Relaxed structures: KHgAs

Films of KHgAs with (11-20) faces were cut to different thicknesses. Each has the bulk's composition, and bare surfaces. The in-plane lattice was held at the bulk's, and all atoms relaxed.

KHgAs (P63/mmc), relaxed in r2SCAN:
{"group": "P6_3/mmc", "cell": {"a": 4.559, "c": 9.954}, "sites": [["As", "2c", "1/3", "2/3", 0.25], ["Hg", "2d", "1/3", "2/3", 0.75], ["K", "2a", 0, 0, 0]]}

The (11-20) surface of KHgAs (P63/mmc), 4.5 Å film, relaxed in r2SCAN:
12
Lattice="9.9543 0 0 0 7.8975 0 0 0 15.2617" pbc="T T F"
K 0 3.949 5.554
K 4.977 3.949 5.554
As 7.466 1.921 6.1
As 2.489 5.977 6.1
Hg 2.489 0.206 7.405
Hg 7.466 7.691 7.405
Hg 7.466 3.742 7.857
Hg 2.489 4.155 7.857
As 2.489 2.028 9.162
As 7.466 5.869 9.162
K 0 0 9.708
K 4.977 0 9.708

The (11-20) surface of KHgAs (P63/mmc), 4.5 Å film, relaxed in PBEsol:
12
Lattice="9.9476 0 0 0 7.8347 0 0 0 15.2617" pbc="T T F"
K 0 3.917 5.556
K 4.974 3.917 5.556
As 7.461 1.952 6.093
As 2.487 5.883 6.093
Hg 2.487 0.153 7.417
Hg 7.461 7.682 7.417
Hg 7.461 3.764 7.845
Hg 2.487 4.071 7.845
As 2.487 1.965 9.168
As 7.461 5.869 9.168
K 0 0 9.706
K 4.974 0 9.706

The (11-20) surface of KHgAs (P63/mmc), 6.8 Å film, relaxed in r2SCAN:
18
Lattice="9.9543 0 0 0 7.8975 0 0 0 17.5235" pbc="T T F"
As 7.466 1.615 6.255
As 2.489 6.283 6.255
K 0 3.949 6.539
K 4.977 3.949 6.539
Hg 2.489 0.79 6.979
Hg 7.466 7.108 6.979
K 0 0 8.762
K 4.977 0 8.762
Hg 7.466 2.254 8.762
As 2.489 2.711 8.762
As 7.466 5.187 8.762
Hg 2.489 5.643 8.762
Hg 2.489 0.79 10.544
Hg 7.466 7.108 10.544
K 0 3.949 10.985
K 4.977 3.949 10.985
As 7.466 1.615 11.268
As 2.489 6.283 11.268

The (11-20) surface of KHgAs (P63/mmc), 6.8 Å film, relaxed in PBEsol:
18
Lattice="9.9476 0 0 0 7.8347 0 0 0 17.5235" pbc="T T F"
As 7.461 1.617 6.268
As 2.487 6.218 6.268
K 0 3.917 6.568
K 4.974 3.917 6.568
Hg 2.487 0.777 6.998
Hg 7.461 7.058 6.998
K 0 0 8.762
K 4.974 0 8.762
Hg 7.461 2.265 8.762
As 2.487 2.701 8.762
As 7.461 5.134 8.762
Hg 2.487 5.57 8.762
Hg 2.487 0.777 10.525
Hg 7.461 7.058 10.525
K 0 3.917 10.955
K 4.974 3.917 10.955
As 7.461 1.617 11.255
As 2.487 6.218 11.255

The (11-20) surface of KHgAs (P63/mmc), 9.0 Å film, relaxed in r2SCAN:
24
Lattice="9.9543 0 0 0 7.8975 0 0 0 19.7852" pbc="T T F"
As 7.466 1.712 6.258
As 2.489 6.186 6.258
K 0 3.949 6.442
K 4.977 3.949 6.442
Hg 2.489 0.638 7.057
Hg 7.466 7.259 7.057
As 2.489 2.63 8.643
As 7.466 5.268 8.643
Hg 7.466 2.34 8.735
Hg 2.489 5.558 8.735
K 0 0 9.142
K 4.977 0 9.142
K 0 3.949 10.643
K 4.977 3.949 10.643
As 7.466 1.319 11.143
Hg 2.489 1.609 11.05
Hg 7.466 6.289 11.05
As 2.489 6.578 11.143
Hg 7.466 3.311 12.728
Hg 2.489 4.587 12.728
K 0 0 13.343
K 4.977 0 13.343
As 2.489 2.237 13.527
As 7.466 5.66 13.527

The (11-20) surface of KHgAs (P63/mmc), 9.0 Å film, relaxed in PBEsol:
24
Lattice="9.9476 0 0 0 7.8347 0 0 0 19.7852" pbc="T T F"
As 7.461 1.711 6.276
As 2.487 6.123 6.276
K 0 3.917 6.483
K 4.974 3.917 6.483
Hg 2.487 0.628 7.086
Hg 7.461 7.207 7.086
Hg 7.461 2.353 8.742
As 2.487 2.617 8.661
As 7.461 5.217 8.661
Hg 2.487 5.482 8.742
K 0 0 9.149
K 4.974 0 9.149
K 0 3.917 10.637
K 4.974 3.917 10.637
Hg 2.487 1.564 11.043
Hg 7.461 6.27 11.043
As 7.461 1.3 11.124
As 2.487 6.535 11.124
Hg 7.461 3.29 12.699
Hg 2.487 4.545 12.699
K 0 0 13.302
K 4.974 0 13.302
As 2.487 2.206 13.509
As 7.461 5.629 13.509
